Relaxed structures: Cd2SnGeP4

The Cd and Sn atoms of Cd2SnGeP4 were arranged in different patterns on the sites that they share. All patterns used one cell of 16 atoms with 6 of these sites, and the atoms and the lattice relaxed.

Cd2SnGeP4 (C2), relaxed in PBEsol (VASP):
{"group": "C2", "cell": {"a": 8.207, "b": 11.207, "c": 5.805, "beta": 134.98}, "sites": [["Cd", "2a", 0, 0, 0], ["Cd", "2b", 0, 0.2499, 0.5], ["Ge", "2b", 0, 0.75, 0.5], ["P", "4c", 0.2322, 0.6309, 0.4969], ["P", "4c", 0.2354, 0.8691, 0.9676], ["Sn", "2a", 0, 0.5, 0]]}

Cd2SnGeP4 (C2), relaxed in SG4 (VASP):
{"group": "C2", "cell": {"a": 8.199, "b": 11.161, "c": 5.799, "beta": 134.98}, "sites": [["Cd", "2a", 0, 0, 0], ["Cd", "2b", 0, 0.2499, 0.5], ["Ge", "2b", 0, 0.75, 0.5], ["P", "4c", 0.2315, 0.631, 0.4963], ["P", "4c", 0.2352, 0.869, 0.9667], ["Sn", "2a", 0, 0.5, 0]]}

Cd2SnGeP4 (Fmm2), relaxed in PBEsol (VASP):
{"group": "Fmm2", "cell": {"a": 7.999, "b": 8.016, "c": 11.784}, "sites": [["Cd", "8b", 0.25, 0.25, 0.4984], ["Ge", "4a", 0, 0, 0.2484], ["P", "8c", 0, 0.235, 0.1284], ["P", "8d", 0.2348, 0, 0.3688], ["Sn", "4a", 0, 0, 0.7485]]}

Cd2SnGeP4 (Fmm2), relaxed in SG4 (VASP):
{"group": "Fmm2", "cell": {"a": 7.972, "b": 7.981, "c": 11.794}, "sites": [["Cd", "8b", 0.25, 0.25, 0.4984], ["Ge", "4a", 0, 0, 0.2484], ["P", "8c", 0, 0.2348, 0.1288], ["P", "8d", 0.2346, 0, 0.3683], ["Sn", "4a", 0, 0, 0.7486]]}

Cd2SnGeP4 (Aem2), relaxed in SG4 (VASP):
{"group": "Aem2", "cell": {"a": 8.185, "b": 8.179, "c": 11.255}, "sites": [["Cd", "4a", 0, 0, 0.0064], ["Cd", "4c", 0.2342, 0.25, 0.749], ["Ge", "4c", 0.2548, 0.25, 0.2481], ["P", "4c", 0.0277, 0.25, 0.1317], ["P", "4c", 0.494, 0.25, 0.128], ["P", "8d", 0.2476, 0.0168, 0.3673], ["Sn", "4b", 0.5, 0, 0.4903]]}

Cd2SnGeP4 (P1), relaxed in SG4 (VASP):
16
Lattice="-2.8661 2.8652 5.7362 2.8598 -2.8581 5.7292 5.7468 5.7442 0.0003" pbc="T T T"
Cd 0.022 0.007 0.083
Cd 2.764 0.004 2.863
Sn 2.956 5.743 2.865
Ge 0.05 2.836 2.985
P 4.43 4.214 4.24
P 1.349 1.511 4.274
Cd -0.048 0.055 5.72
Cd 2.831 2.921 5.654
Sn 0.038 5.697 5.733
P 1.51 -1.25 7.244
P 4.207 1.394 7.196
P 1.496 4.339 7.233
P 4.209 7.051 7.246
Ge 2.806 5.784 8.483
P 4.201 4.434 9.946
P 1.495 1.384 9.968
